Relaxed structures: KBr

One point defect at a time was put into KBr: K vacancy; Br vacancy; Xe interstitial. The perfect cell has 54 atoms. Its lattice was held, and the atoms relaxed.

A neutral K vacancy in KBr (Fm-3m), 54-atom cell, spin-polarized, relaxed in r2SCAN:
{"group": "Fm-3m", "cell": {"a": 19.826}, "sites": [["Br", "4b", 0, 0, 0.5], ["Br", "24e", 0, 0, 0.1728], ["Br", "32f", 0.1669, 0.1669, 0.1669], ["Br", "48i", 0, 0.1668, 0.3332], ["K", "24e", 0, 0, 0.335], ["K", "32f", 0.1667, 0.1667, 0.3333], ["K", "48h", 0, 0.1651, 0.1651]]}

A neutral K vacancy in KBr (Fm-3m), 54-atom cell, spin-polarized, relaxed in PBEsol:
{"group": "Fm-3m", "cell": {"a": 19.651}, "sites": [["Br", "4b", 0, 0, 0.5], ["Br", "24e", 0, 0, 0.1734], ["Br", "32f", 0.1669, 0.1669, 0.1669], ["Br", "48i", 0, 0.1669, 0.3331], ["K", "24e", 0, 0, 0.3349], ["K", "32f", 0.1667, 0.1667, 0.3333], ["K", "48h", 0, 0.1648, 0.1648]]}

A neutral Br vacancy in KBr (Fm-3m), 54-atom cell, spin-polarized, relaxed in r2SCAN:
{"group": "Fm-3m", "cell": {"a": 19.826}, "sites": [["Br", "24e", 0, 0, 0.1668], ["Br", "32f", 0.1666, 0.1666, 0.1666], ["Br", "48i", 0, 0.1668, 0.3332], ["K", "4a", 0, 0, 0], ["K", "24e", 0, 0, 0.3334], ["K", "32f", 0.1667, 0.1667, 0.3333], ["K", "48h", 0, 0.1666, 0.1666]]}

A neutral Br vacancy in KBr (Fm-3m), 54-atom cell, spin-polarized, relaxed in PBEsol:
{"group": "Fm-3m", "cell": {"a": 19.651}, "sites": [["Br", "24e", 0, 0, 0.1665], ["Br", "32f", 0.1666, 0.1666, 0.1666], ["Br", "48i", 0, 0.1666, 0.3334], ["K", "4a", 0, 0, 0], ["K", "24e", 0, 0, 0.3325], ["K", "32f", 0.1667, 0.1667, 0.3333], ["K", "48h", 0, 0.1667, 0.1667]]}

A neutral Xe interstitial in KBr (Fm-3m), 54-atom cell, relaxed in r2SCAN:
55
Lattice="0 9.9131 9.9131 9.9131 0 9.9131 9.9131 9.9131 0" pbc="T T T"
K 6.556 6.556 0.013
K 3.144 3.143 0.161
Br 1.287 1.286 2.018
Br 6.615 6.615 3.293
Br 3.557 3.557 3.512
Xe 9.274 9.275 3.944
Br 6.603 3.273 6.614
Br 3.273 6.603 6.614
K 6.589 6.589 6.628
Br 9.924 6.615 6.603
Br 6.615 9.924 6.603
Br 13.182 9.883 6.633
K 16.503 9.909 6.628
Br 9.883 13.182 6.632
K 9.909 16.503 6.628
K 13.204 6.556 6.661
K 6.557 13.204 6.661
K 13.225 13.225 6.65
K 9.954 9.954 7.05
Br 9.706 3.557 9.661
Br 3.557 9.705 9.661
Br 6.603 6.603 9.944
Br 13.191 6.595 9.939
K 9.896 6.661 9.92
K 6.662 9.896 9.92
K 13.214 9.881 9.916
Br 16.498 9.883 9.948
Br 6.595 13.191 9.939
K 9.882 13.214 9.916
K 16.48 13.225 9.905
Br 9.883 16.498 9.948
K 13.225 16.48 9.905
Br 13.178 13.178 9.953
Br 9.937 9.937 10.103
Br 9.886 6.707 13.244
K 13.211 6.661 13.235
Br 6.707 9.887 13.244
Br 13.028 9.937 13.194
K 16.081 9.954 13.177
Br 9.937 13.029 13.193
K 6.662 13.211 13.235
K 13.214 13.214 13.249
Br 16.498 13.182 13.248
K 9.954 16.082 13.177
Br 13.183 16.498 13.248
K 16.503 16.503 13.222
K 9.877 3.597 13.254
K 3.597 9.876 13.255
K 9.864 9.865 13.267
Br 9.886 9.887 16.423
K 13.211 9.896 16.469
K 9.896 13.211 16.469
Br 13.191 13.191 16.536
Br 16.515 16.515 16.529
K 9.876 9.876 19.534

A neutral Xe interstitial in KBr (Fm-3m), 54-atom cell, relaxed in PBEsol:
55
Lattice="0 9.8257 9.8257 9.8257 0 9.8257 9.8257 9.8257 0" pbc="T T T"
K 6.498 6.499 0.01
K 3.112 3.113 0.163
Br 1.268 1.269 2.007
Br 6.566 6.566 3.26
Br 3.517 3.517 3.478
Xe 9.186 9.184 3.915
Br 9.841 6.566 6.535
Br 6.567 9.841 6.534
Br 6.546 3.249 6.555
Br 3.249 6.547 6.555
K 6.537 6.536 6.564
K 13.091 6.499 6.603
Br 13.071 9.796 6.579
K 16.359 9.824 6.567
K 6.498 13.091 6.603
Br 9.796 13.071 6.579
K 13.111 13.111 6.591
K 9.825 16.359 6.568
K 9.873 9.873 6.991
Br 9.623 3.517 9.584
Br 3.516 9.624 9.584
K 9.81 6.597 9.827
K 6.597 9.81 9.827
K 13.096 9.793 9.831
K 9.793 13.096 9.831
K 16.336 13.111 9.816
K 13.11 16.336 9.816
Br 6.546 6.547 9.852
Br 13.076 6.536 9.851
Br 16.348 9.796 9.856
Br 6.536 13.076 9.851
Br 13.061 13.061 9.866
Br 9.796 16.348 9.856
Br 9.847 9.847 10.017
K 9.781 3.563 13.146
Br 9.801 6.646 13.126
K 13.099 6.597 13.117
K 3.563 9.782 13.145
Br 6.646 9.801 13.125
Br 12.91 9.847 13.08
K 15.936 9.873 13.053
Br 9.847 12.909 13.08
K 6.597 13.099 13.117
K 13.096 13.096 13.134
Br 16.347 13.071 13.131
K 9.873 15.935 13.053
Br 13.07 16.348 13.131
K 16.359 16.359 13.102
K 9.774 9.774 13.152
Br 9.801 9.801 16.281
K 13.1 9.81 16.329
K 9.81 13.099 16.33
Br 13.076 13.076 16.391
Br 16.372 16.372 16.38
K 9.782 9.782 19.364
